Relaxed structures: In2Ga2BAs5

A uniaxial stress strained In2Ga2BAs5 along [100]. Positive strain is tensile. Indices refer to the conventional cell of the ordered crystal (Cm). The atoms and the rest of the lattice relaxed, so that the only stress is the imposed one.

In2Ga2BAs5 (Cm), relaxed in PBEsol (VASP):
{"group": "Cm", "cell": {"a": 13.203, "b": 3.972, "c": 9.813, "beta": 118.74}, "sites": [["As", "2a", 0.0123, 0, 0.2427], ["As", "2a", 0.0631, 0.5, 0.6223], ["As", "2a", 0.2003, 0, 0.0523], ["As", "2a", 0.3159, 0.5, 0.4999], ["As", "2a", 0.4041, 0, 0.8258], ["B", "2a", 0.4004, 0, 0.6108], ["Ga", "2a", 0.1032, 0.5, 0.4003], ["Ga", "2a", 0.4992, 0.5, 0.9843], ["In", "2a", 0.1917, 0, 0.7831], ["In", "2a", 0.3098, 0.5, 0.2285]]}

In2Ga2BAs5 (Cm), -2% uniaxial strain along [100], relaxed in HSE06 (VASP):
{"group": "Cm", "cell": {"a": 12.976, "b": 3.984, "c": 9.825, "beta": 118.01}, "sites": [["As", "2a", 0.0129, 0, 0.2429], ["As", "2a", 0.0647, 0.5, 0.6232], ["As", "2a", 0.2017, 0, 0.0527], ["As", "2a", 0.3161, 0.5, 0.4996], ["As", "2a", 0.4046, 0, 0.826], ["B", "2a", 0.4006, 0, 0.6114], ["Ga", "2a", 0.1022, 0.5, 0.3991], ["Ga", "2a", 0.4985, 0.5, 0.984], ["In", "2a", 0.1907, 0, 0.7833], ["In", "2a", 0.308, 0.5, 0.2278]]}

In2Ga2BAs5 (Cm), -2% uniaxial strain along [100], relaxed in PBEsol (VASP):
{"group": "Cm", "cell": {"a": 12.939, "b": 3.983, "c": 9.81, "beta": 118.04}, "sites": [["As", "2a", 0.0133, 0, 0.2424], ["As", "2a", 0.0639, 0.5, 0.6218], ["As", "2a", 0.2021, 0, 0.0531], ["As", "2a", 0.3164, 0.5, 0.5015], ["As", "2a", 0.4049, 0, 0.8262], ["B", "2a", 0.4001, 0, 0.6111], ["Ga", "2a", 0.1022, 0.5, 0.3984], ["Ga", "2a", 0.4983, 0.5, 0.9835], ["In", "2a", 0.1904, 0, 0.7827], ["In", "2a", 0.3084, 0.5, 0.2294]]}

In2Ga2BAs5 (Cm), -2% uniaxial strain along [100], relaxed in r2SCAN (VASP):
{"group": "Cm", "cell": {"a": 12.981, "b": 3.997, "c": 9.831, "beta": 118.04}, "sites": [["As", "2a", 0.0947, 0.5, 0.1727], ["As", "2a", 0.1846, 0, 0.5005], ["As", "2a", 0.2984, 0.5, 0.9476], ["As", "2a", 0.4354, 0, 0.3776], ["As", "2a", 0.4869, 0.5, 0.7571], ["B", "2a", 0.0991, 0.5, 0.3878], ["Ga", "2a", 0.0012, 0, 0.0156], ["Ga", "2a", 0.3982, 0, 0.6016], ["In", "2a", 0.1922, 0, 0.7722], ["In", "2a", 0.3093, 0.5, 0.2173]]}

In2Ga2BAs5 (Cm), -1% uniaxial strain along [100], relaxed in HSE06 (VASP):
{"group": "Cm", "cell": {"a": 13.108, "b": 3.978, "c": 9.826, "beta": 118.35}, "sites": [["As", "2a", 0.0958, 0.5, 0.1742], ["As", "2a", 0.1841, 0, 0.5011], ["As", "2a", 0.2992, 0.5, 0.9476], ["As", "2a", 0.4358, 0, 0.3766], ["As", "2a", 0.4875, 0.5, 0.7569], ["B", "2a", 0.0993, 0.5, 0.3888], ["Ga", "2a", 0.0011, 0, 0.0157], ["Ga", "2a", 0.3973, 0, 0.6], ["In", "2a", 0.1912, 0, 0.7726], ["In", "2a", 0.3087, 0.5, 0.2164]]}

In2Ga2BAs5 (Cm), -1% uniaxial strain along [100], relaxed in PBEsol (VASP):
{"group": "Cm", "cell": {"a": 13.071, "b": 3.978, "c": 9.81, "beta": 118.39}, "sites": [["As", "2a", 0.0128, 0, 0.2426], ["As", "2a", 0.0635, 0.5, 0.622], ["As", "2a", 0.2012, 0, 0.0527], ["As", "2a", 0.3162, 0.5, 0.5007], ["As", "2a", 0.4045, 0, 0.826], ["B", "2a", 0.4003, 0, 0.611], ["Ga", "2a", 0.1027, 0.5, 0.3994], ["Ga", "2a", 0.4987, 0.5, 0.9839], ["In", "2a", 0.1911, 0, 0.7828], ["In", "2a", 0.3091, 0.5, 0.2289]]}

In2Ga2BAs5 (Cm), -1% uniaxial strain along [100], relaxed in r2SCAN (VASP):
{"group": "Cm", "cell": {"a": 13.113, "b": 3.992, "c": 9.834, "beta": 118.39}, "sites": [["As", "2a", 0.0951, 0.5, 0.1729], ["As", "2a", 0.1849, 0, 0.5012], ["As", "2a", 0.2992, 0.5, 0.9478], ["As", "2a", 0.4359, 0, 0.3774], ["As", "2a", 0.4874, 0.5, 0.7571], ["B", "2a", 0.099, 0.5, 0.388], ["Ga", "2a", 0.0007, 0, 0.0153], ["Ga", "2a", 0.3978, 0, 0.6007], ["In", "2a", 0.1914, 0, 0.7726], ["In", "2a", 0.3087, 0.5, 0.2169]]}

In2Ga2BAs5 (Cm), +1% uniaxial strain along [100], relaxed in HSE06 (VASP):
{"group": "Cm", "cell": {"a": 13.373, "b": 3.973, "c": 9.845, "beta": 119.04}, "sites": [["As", "2a", 0.0116, 0, 0.2432], ["As", "2a", 0.0634, 0.5, 0.6237], ["As", "2a", 0.1994, 0, 0.0518], ["As", "2a", 0.3155, 0.5, 0.4975], ["As", "2a", 0.4036, 0, 0.8257], ["B", "2a", 0.4009, 0, 0.6111], ["Ga", "2a", 0.1034, 0.5, 0.4013], ["Ga", "2a", 0.4999, 0.5, 0.9851], ["In", "2a", 0.1923, 0, 0.784], ["In", "2a", 0.31, 0.5, 0.2267]]}

In2Ga2BAs5 (Cm), +1% uniaxial strain along [100], relaxed in PBEsol (VASP):
{"group": "Cm", "cell": {"a": 13.335, "b": 3.967, "c": 9.819, "beta": 119.11}, "sites": [["As", "2a", 0.0119, 0, 0.2428], ["As", "2a", 0.0626, 0.5, 0.6224], ["As", "2a", 0.1996, 0, 0.052], ["As", "2a", 0.3157, 0.5, 0.4991], ["As", "2a", 0.4038, 0, 0.8257], ["B", "2a", 0.4005, 0, 0.6107], ["Ga", "2a", 0.1036, 0.5, 0.4011], ["Ga", "2a", 0.4997, 0.5, 0.9847], ["In", "2a", 0.1922, 0, 0.7833], ["In", "2a", 0.3105, 0.5, 0.2281]]}

In2Ga2BAs5 (Cm), +1% uniaxial strain along [100], relaxed in r2SCAN (VASP):
{"group": "Cm", "cell": {"a": 13.378, "b": 3.983, "c": 9.844, "beta": 119.09}, "sites": [["As", "2a", 0.0117, 0, 0.2431], ["As", "2a", 0.0634, 0.5, 0.6229], ["As", "2a", 0.1992, 0, 0.0516], ["As", "2a", 0.3148, 0.5, 0.4974], ["As", "2a", 0.4043, 0, 0.8268], ["B", "2a", 0.4012, 0, 0.6117], ["Ga", "2a", 0.0001, 0, 0.9855], ["Ga", "2a", 0.1031, 0.5, 0.4007], ["In", "2a", 0.1923, 0, 0.7836], ["In", "2a", 0.3099, 0.5, 0.2266]]}

In2Ga2BAs5 (Cm), +2% uniaxial strain along [100], relaxed in HSE06 (VASP):
{"group": "Cm", "cell": {"a": 13.506, "b": 3.97, "c": 9.857, "beta": 119.39}, "sites": [["As", "2a", 0.0112, 0, 0.2432], ["As", "2a", 0.0631, 0.5, 0.6238], ["As", "2a", 0.1987, 0, 0.0516], ["As", "2a", 0.3153, 0.5, 0.4968], ["As", "2a", 0.4034, 0, 0.8257], ["B", "2a", 0.401, 0, 0.6111], ["Ga", "2a", 0.0003, 0, 0.9854], ["Ga", "2a", 0.1037, 0.5, 0.4019], ["In", "2a", 0.1927, 0, 0.7842], ["In", "2a", 0.3106, 0.5, 0.2263]]}

In2Ga2BAs5 (Cm), +2% uniaxial strain along [100], relaxed in PBEsol (VASP):
{"group": "Cm", "cell": {"a": 13.467, "b": 3.962, "c": 9.829, "beta": 119.46}, "sites": [["As", "2a", 0.0115, 0, 0.2429], ["As", "2a", 0.0621, 0.5, 0.6225], ["As", "2a", 0.1989, 0, 0.0516], ["As", "2a", 0.3155, 0.5, 0.4984], ["As", "2a", 0.4034, 0, 0.8255], ["B", "2a", 0.4006, 0, 0.6106], ["Ga", "2a", 0.0001, 0, 0.9852], ["Ga", "2a", 0.104, 0.5, 0.402], ["In", "2a", 0.1927, 0, 0.7836], ["In", "2a", 0.3111, 0.5, 0.2277]]}

In2Ga2BAs5 (Cm), +2% uniaxial strain along [100], relaxed in r2SCAN (VASP):
{"group": "Cm", "cell": {"a": 13.511, "b": 3.978, "c": 9.852, "beta": 119.45}, "sites": [["As", "2a", 0.0113, 0, 0.2431], ["As", "2a", 0.063, 0.5, 0.623], ["As", "2a", 0.1985, 0, 0.0514], ["As", "2a", 0.3147, 0.5, 0.4968], ["As", "2a", 0.404, 0, 0.8268], ["B", "2a", 0.4013, 0, 0.6117], ["Ga", "2a", 0.0005, 0, 0.9859], ["Ga", "2a", 0.1035, 0.5, 0.4013], ["In", "2a", 0.1927, 0, 0.7838], ["In", "2a", 0.3105, 0.5, 0.2263]]}

In2Ga2BAs5 (Cm), +2% uniaxial strain along [100], other dimensions held, relaxed in HSE06 (VASP):
{"group": "Cm", "cell": {"a": 13.506, "b": 3.977, "c": 9.883, "beta": 119.17}, "sites": [["As", "2a", 0.0112, 0, 0.2432], ["As", "2a", 0.0634, 0.5, 0.624], ["As", "2a", 0.1988, 0, 0.0516], ["As", "2a", 0.3154, 0.5, 0.4968], ["As", "2a", 0.4034, 0, 0.8256], ["B", "2a", 0.4012, 0, 0.6113], ["Ga", "2a", 0.0002, 0, 0.9854], ["Ga", "2a", 0.1036, 0.5, 0.4018], ["In", "2a", 0.1925, 0, 0.7842], ["In", "2a", 0.3103, 0.5, 0.2261]]}

In2Ga2BAs5 (Cm), +2% uniaxial strain along [100], other dimensions held, relaxed in PBEsol (VASP):
{"group": "Cm", "cell": {"a": 13.467, "b": 3.972, "c": 9.859, "beta": 119.23}, "sites": [["As", "2a", 0.0116, 0, 0.243], ["As", "2a", 0.0625, 0.5, 0.6228], ["As", "2a", 0.199, 0, 0.0517], ["As", "2a", 0.3156, 0.5, 0.4984], ["As", "2a", 0.4035, 0, 0.8255], ["B", "2a", 0.4008, 0, 0.6109], ["Ga", "2a", 0, 0, 0.985], ["Ga", "2a", 0.1039, 0.5, 0.4017], ["In", "2a", 0.1924, 0, 0.7836], ["In", "2a", 0.3108, 0.5, 0.2275]]}

In2Ga2BAs5 (Cm), +2% uniaxial strain along [100], other dimensions held, relaxed in r2SCAN (VASP):
{"group": "Cm", "cell": {"a": 13.511, "b": 3.987, "c": 9.884, "beta": 119.22}, "sites": [["As", "2a", 0.0114, 0, 0.2431], ["As", "2a", 0.0633, 0.5, 0.6232], ["As", "2a", 0.1986, 0, 0.0514], ["As", "2a", 0.3148, 0.5, 0.4968], ["As", "2a", 0.404, 0, 0.8267], ["B", "2a", 0.4015, 0, 0.6119], ["Ga", "2a", 0.0004, 0, 0.9858], ["Ga", "2a", 0.1034, 0.5, 0.401], ["In", "2a", 0.1925, 0, 0.7839], ["In", "2a", 0.3101, 0.5, 0.2261]]}
